Relaxed structures: Ta2Ru5Al3

In Ta2Ru5Al3, one Al atom in 9 (site 1 of 2) was replaced by Si or Hg. All runs used one cell of 30 atoms, in which the atoms and the lattice relaxed.

Ta2Ru5Al3 (P-1), relaxed in r2SCAN:
{"group": "P-1", "cell": {"a": 4.327, "b": 5.276, "c": 6.852, "alpha": 74.86, "beta": 71.6, "gamma": 90.0}, "sites": [["Al", "1d", 0.5, 0, 0], ["Al", "2i", 0.3023, 0.1996, 0.3951], ["Ru", "1e", 0.5, 0.5, 0], ["Ru", "2i", 0.1008, 0.8961, 0.7986], ["Ru", "2i", 0.3004, 0.7052, 0.3996], ["Ta", "2i", 0.1026, 0.3945, 0.7943]]}

Ta2Ru5Al3 (P-1), relaxed in PBEsol:
{"group": "P-1", "cell": {"a": 4.312, "b": 5.254, "c": 6.834, "alpha": 105.15, "beta": 108.38, "gamma": 90.0}, "sites": [["Al", "1d", 0.5, 0, 0], ["Al", "2i", 0.3021, 0.2009, 0.6045], ["Ru", "1e", 0.5, 0.5, 0], ["Ru", "2i", 0.1009, 0.8959, 0.2017], ["Ru", "2i", 0.3005, 0.7061, 0.6005], ["Ta", "2i", 0.1025, 0.3945, 0.2054]]}

Ta2Ru5Al3 (P-1), relaxed in r2SCAN+D3(BJ):
{"group": "P-1", "cell": {"a": 4.309, "b": 5.255, "c": 6.825, "alpha": 74.86, "beta": 71.6, "gamma": 90.0}, "sites": [["Al", "1d", 0.5, 0, 0], ["Al", "2i", 0.3022, 0.1996, 0.3953], ["Ru", "1e", 0.5, 0.5, 0], ["Ru", "2i", 0.1009, 0.8963, 0.7984], ["Ru", "2i", 0.3004, 0.7055, 0.3996], ["Ta", "2i", 0.1026, 0.3946, 0.7943]]}

Ta2Ru5Al3 (P-1), relaxed in HSE06:
{"group": "P-1", "cell": {"a": 4.316, "b": 5.257, "c": 6.826, "alpha": 105.09, "beta": 108.43, "gamma": 90.0}, "sites": [["Al", "1d", 0.5, 0, 0], ["Al", "2i", 0.3025, 0.1991, 0.6053], ["Ru", "1e", 0.5, 0.5, 0], ["Ru", "2i", 0.1005, 0.8959, 0.2008], ["Ru", "2i", 0.3005, 0.7047, 0.6006], ["Ta", "2i", 0.1027, 0.3944, 0.2061]]}

Ta2Ru5Al3 (P-1), relaxed in HISS:
{"group": "P-1", "cell": {"a": 4.3, "b": 5.253, "c": 6.797, "alpha": 105.13, "beta": 108.41, "gamma": 90.01}, "sites": [["Al", "1d", 0.5, 0, 0], ["Al", "2i", 0.3028, 0.198, 0.6054], ["Ru", "1e", 0.5, 0.5, 0], ["Ru", "2i", 0.1002, 0.896, 0.2005], ["Ru", "2i", 0.3002, 0.7036, 0.6006], ["Ta", "2i", 0.1032, 0.3946, 0.2061]]}

Si substituting for Al (site 1 of 2) in Ta2Ru5Al3 (P-1), 1 in 9, relaxed in r2SCAN:
30
Lattice="-1.4518 -4.3182 5.0757 6.4836 -2.1582 -0.0133 5.0335 6.4782 5.0629" pbc="T T T"
Ru 5.006 -2.119 0.52
Si 3.644 0.001 1.016
Ta 0.753 0.003 1.996
Ru 5.732 -0.001 2.5
Ta 4.269 -2.168 3.07
Ta 4.275 2.169 3.073
Ru 2.879 -0.001 3.539
Ru 2.856 -4.316 3.626
Ru 9.356 2.163 3.553
Al 1.397 -2.139 4.048
Al 7.883 0.002 4.05
Ru 6.487 -2.155 4.531
Ru 6.488 2.157 4.535
Ru 0.034 -4.317 4.562
Al 5.065 -4.319 5.052
Al 5.029 -0.003 5.061
Al 5.031 4.324 5.062
Ru 3.553 -2.196 5.595
Ru 3.578 2.158 5.594
Al 2.183 -0.003 6.067
Al 8.663 2.162 6.065
Ru 0.723 -2.179 6.566
Ru 7.193 0.001 6.562
Ru 7.206 4.338 6.552
Ta 5.793 -2.162 7.062
Ta 5.799 2.159 7.063
Ru 4.306 0 7.599
Ru 4.307 4.321 7.597
Ta 9.305 0.004 8.127
Al 6.427 -0.017 9.112

Si substituting for Al (site 1 of 2) in Ta2Ru5Al3 (P-1), 1 in 9, relaxed in PBEsol:
30
Lattice="-1.447 -4.3032 5.054 6.467 -2.1511 -0.0122 5.0211 6.4557 5.0424" pbc="T T T"
Ru 4.991 -2.112 0.519
Si 3.629 0.001 1.02
Ta 0.747 0.003 1.988
Ru 5.717 -0.001 2.49
Ta 4.26 -2.162 3.059
Ta 4.267 2.163 3.063
Ru 2.872 -0.001 3.526
Ru 9.332 2.155 3.543
Ru 2.848 -4.302 3.615
Al 1.398 -2.132 4.024
Al 7.868 0.001 4.027
Ru 0.037 -4.303 4.542
Ru 6.473 -2.148 4.513
Ru 6.475 2.15 4.516
Al 5.053 -4.305 5.033
Al 5.016 -0.004 5.041
Al 5.019 4.31 5.042
Ru 3.543 -2.189 5.573
Ru 3.567 2.15 5.572
Al 2.174 -0.003 6.048
Al 8.637 2.155 6.049
Ru 0.725 -2.172 6.534
Ru 7.177 0 6.531
Ru 7.19 4.324 6.521
Ta 5.777 -2.155 7.033
Ta 5.784 2.151 7.034
Ru 4.296 0 7.567
Ru 4.298 4.306 7.565
Ta 9.284 0.004 8.095
Al 6.416 -0.018 9.067

Si substituting for Al (site 1 of 2) in Ta2Ru5Al3 (P-1), 1 in 9, relaxed in r2SCAN+D3(BJ):
30
Lattice="-1.4462 -4.3004 5.0549 6.4582 -2.1494 -0.0133 5.0137 6.4514 5.042" pbc="T T T"
Ru 4.986 -2.111 0.517
Si 3.628 0.001 1.012
Ta 0.75 0.003 1.988
Ru 5.711 -0.001 2.49
Ta 4.252 -2.159 3.057
Ta 4.258 2.16 3.061
Ru 2.867 -0.001 3.527
Ru 9.319 2.154 3.54
Ru 2.845 -4.299 3.611
Al 1.392 -2.131 4.032
Al 7.853 0.002 4.034
Ru 0.035 -4.3 4.544
Ru 6.463 -2.146 4.513
Ru 6.464 2.148 4.516
Al 5.044 -4.301 5.032
Al 5.009 -0.003 5.041
Al 5.012 4.306 5.041
Ru 3.538 -2.187 5.571
Ru 3.562 2.149 5.57
Al 2.173 -0.003 6.042
Al 8.628 2.153 6.04
Ru 0.721 -2.169 6.537
Ru 7.165 0.001 6.533
Ru 7.178 4.319 6.524
Ta 5.77 -2.153 7.033
Ta 5.776 2.15 7.034
Ru 4.289 0 7.568
Ru 4.291 4.303 7.565
Ta 9.269 0.004 8.093
Al 6.403 -0.017 9.075

Si substituting for Al (site 1 of 2) in Ta2Ru5Al3 (P-1), 1 in 9, relaxed in HSE06:
30
Lattice="-1.4464 -4.3071 5.0611 6.4555 -2.1523 -0.014 5.0116 6.4618 5.0477" pbc="T T T"
Ru 4.988 -2.113 0.518
Si 3.633 0.001 1.005
Ta 0.754 0.003 1.991
Ru -0.723 -2.151 2.527
Ru 5.707 0 2.491
Ta 4.248 -2.161 3.059
Ta 4.253 2.164 3.063
Ru 2.868 -0.001 3.526
Ru 9.317 2.158 3.539
Ru 2.846 -4.305 3.61
Al 1.388 -2.134 4.041
Al 7.845 0.002 4.042
Ru 0.029 -4.305 4.548
Ru 6.456 -2.15 4.517
Ru 6.457 2.152 4.52
Al 5.041 -4.307 5.037
Al 5.007 -0.003 5.047
Al 5.009 4.313 5.048
Ru 3.54 -2.19 5.578
Ru 3.564 2.152 5.578
Al 2.175 -0.002 6.046
Al 8.628 2.156 6.042
Ru 0.716 -2.172 6.55
Ru 7.158 0.001 6.546
Ru 7.171 4.326 6.537
Ta 5.77 -2.156 7.042
Ta 5.775 2.153 7.042
Ru 4.286 0 7.577
Ta 9.261 0.004 8.101
Al 6.396 -0.016 9.089

Hg substituting for Al (site 1 of 2) in Ta2Ru5Al3 (P-1), 1 in 9, relaxed in r2SCAN:
30
Lattice="-1.4549 -4.346 5.0948 6.5399 -2.1734 -0.0022 5.0836 6.5169 5.0908" pbc="T T T"
Hg 3.634 -0.001 1.062
Ta 0.78 -0.009 2.015
Ru 5.883 -0.005 2.57
Ta 4.323 -2.161 3.073
Ta 4.314 2.165 3.077
Ru 9.442 2.166 3.588
Ru 2.872 0.003 3.683
Al 1.405 -2.168 4.059
Al 7.968 0.012 4.088
Ru 6.556 -2.165 4.552
Ru 6.545 2.166 4.557
Al 5.1 -4.337 5.074
Al 5.101 0.008 5.095
Al 5.079 4.325 5.081
Ru 3.655 -2.118 5.606
Ru 3.619 2.168 5.62
Ru 10.195 4.291 5.608
Al 2.203 0.016 6.145
Al 8.754 2.155 6.1
Ru 0.703 -2.114 6.592
Ru 7.265 0 6.596
Ru 7.23 4.285 6.591
Ta 5.857 -2.157 7.103
Ta 5.843 2.161 7.097
Ru 4.345 -0.003 7.639
Ru 10.895 2.174 7.627
Ta 9.398 -0.007 8.169
Ru 7.996 2.172 8.642
Al 6.494 -0.022 9.152
Ru 5.057 2.167 9.615

Hg substituting for Al (site 1 of 2) in Ta2Ru5Al3 (P-1), 1 in 9, relaxed in PBEsol:
30
Lattice="-1.4506 -4.3303 5.0715 6.5207 -2.1651 -0.0017 5.0695 6.493 5.0675" pbc="T T T"
Hg 3.62 -0.001 1.068
Ta 0.782 -0.011 2.006
Ru 5.87 -0.004 2.556
Ta 4.314 -2.15 3.056
Ta 4.301 2.152 3.059
Ru 9.413 2.159 3.577
Ru 2.861 0.001 3.676
Al 1.407 -2.165 4.038
Al 7.95 0.013 4.063
Ru 6.539 -2.157 4.531
Ru 6.528 2.159 4.535
Al 5.079 -4.321 5.052
Al 5.088 0.008 5.071
Al 5.066 4.308 5.057
Ru 3.641 -2.112 5.579
Ru 3.606 2.159 5.594
Ru 10.166 4.277 5.582
Al 2.19 0.014 6.127
Al 8.724 2.149 6.079
Ru 0.7 -2.106 6.557
Ru 7.245 0.001 6.562
Ru 7.21 4.267 6.556
Ta 5.837 -2.146 7.072
Ta 5.823 2.152 7.065
Ru 4.333 -0.003 7.605
Ru 4.344 4.332 7.594
Ta 9.372 -0.005 8.13
Ru 7.972 2.166 8.607
Al 6.483 -0.016 9.109
Ru 5.045 2.159 9.571

Hg substituting for Al (site 1 of 2) in Ta2Ru5Al3 (P-1), 1 in 9, relaxed in r2SCAN+D3(BJ):
30
Lattice="-1.4493 -4.3284 5.0738 6.5133 -2.1646 -0.0026 5.0626 6.4906 5.0695" pbc="T T T"
Hg 3.619 -0.001 1.059
Ta 0.778 -0.009 2.007
Ru 5.86 -0.004 2.559
Ta 4.306 -2.152 3.059
Ta 4.295 2.155 3.063
Ru 9.403 2.157 3.574
Ru 2.859 0.002 3.67
Al 1.4 -2.16 4.043
Al 7.937 0.012 4.071
Ru 6.53 -2.156 4.534
Ru 6.519 2.158 4.539
Al 5.078 -4.319 5.053
Al 5.081 0.008 5.074
Al 5.058 4.307 5.059
Ru 3.638 -2.11 5.581
Ru 3.602 2.159 5.596
Ru 10.152 4.273 5.582
Al 2.192 0.015 6.12
Al 8.716 2.147 6.074
Ru 0.7 -2.105 6.563
Ru 7.236 0 6.567
Ru 7.201 4.267 6.561
Ta 5.832 -2.147 7.074
Ta 5.818 2.152 7.067
Ru 4.327 -0.003 7.607
Ru 10.851 2.166 7.595
Ta 9.359 -0.006 8.134
Ru 7.962 2.164 8.607
Al 6.468 -0.021 9.115
Ru 5.037 2.158 9.576

Hg substituting for Al (site 1 of 2) in Ta2Ru5Al3 (P-1), 1 in 9, relaxed in HSE06:
30
Lattice="-1.4487 -4.3322 5.0809 6.5157 -2.1671 -0.0017 5.0643 6.4953 5.0768" pbc="T T T"
Hg 3.624 -0.002 1.051
Ta 0.777 -0.009 2.01
Ru 5.859 -0.006 2.563
Ta 4.305 -2.155 3.068
Ta 4.298 2.159 3.072
Ru 9.408 2.157 3.573
Ru 2.865 0.002 3.662
Al 1.397 -2.16 4.052
Al 7.933 0.012 4.082
Ru 6.528 -2.16 4.539
Ru 6.516 2.159 4.544
Al 5.079 -4.323 5.062
Al 5.082 0.006 5.084
Al 5.057 4.31 5.067
Ru 3.647 -2.111 5.595
Ru 3.609 2.161 5.607
Ru 10.16 4.275 5.597
Al 2.2 0.019 6.12
Al 8.725 2.143 6.081
Ru 0.702 -2.11 6.576
Ru 7.237 -0.001 6.584
Ru 7.202 4.274 6.577
Ta 5.84 -2.152 7.082
Ta 5.822 2.155 7.075
Ru 4.331 -0.003 7.619
Ru 10.855 2.165 7.61
Ta 9.363 -0.01 8.149
Ru 7.967 2.164 8.616
Al 6.466 -0.025 9.129
Ru 5.036 2.16 9.587

Hg substituting for Al (site 1 of 2) in Ta2Ru5Al3 (P-1), 1 in 9, relaxed in HISS:
30
Lattice="-1.4461 -4.3156 5.0748 6.4901 -2.1601 -0.0067 5.0394 6.4708 5.0666" pbc="T T T"
Hg 3.611 -0.002 1.04
Ta 0.768 -0.007 2.009
Ru 5.83 -0.005 2.555
Ta 4.286 -2.15 3.062
Ta 4.278 2.153 3.068
Ru 2.855 0.001 3.642
Ru 9.37 2.148 3.556
Al 1.387 -2.147 4.049
Al 7.896 0.01 4.077
Ru 6.497 -2.153 4.53
Ru 6.485 2.15 4.535
Al 5.058 -4.306 5.052
Al 5.056 0.005 5.075
Al 5.03 4.293 5.058
Ru 3.629 -2.106 5.586
Ru 3.593 2.153 5.597
Ru 10.114 4.26 5.582
Al 2.189 0.022 6.098
Al 8.686 2.132 6.062
Ru 0.695 -2.105 6.571
Ru 7.202 -0.001 6.575
Ru 7.167 4.262 6.568
Ta 5.813 -2.145 7.069
Ta 5.794 2.148 7.06
Ru 4.309 -0.003 7.605
Ru 10.805 2.155 7.593
Ta 9.32 -0.013 8.13
Ru 7.928 2.155 8.597
Al 6.431 -0.03 9.113
Ru 5.009 2.152 9.572
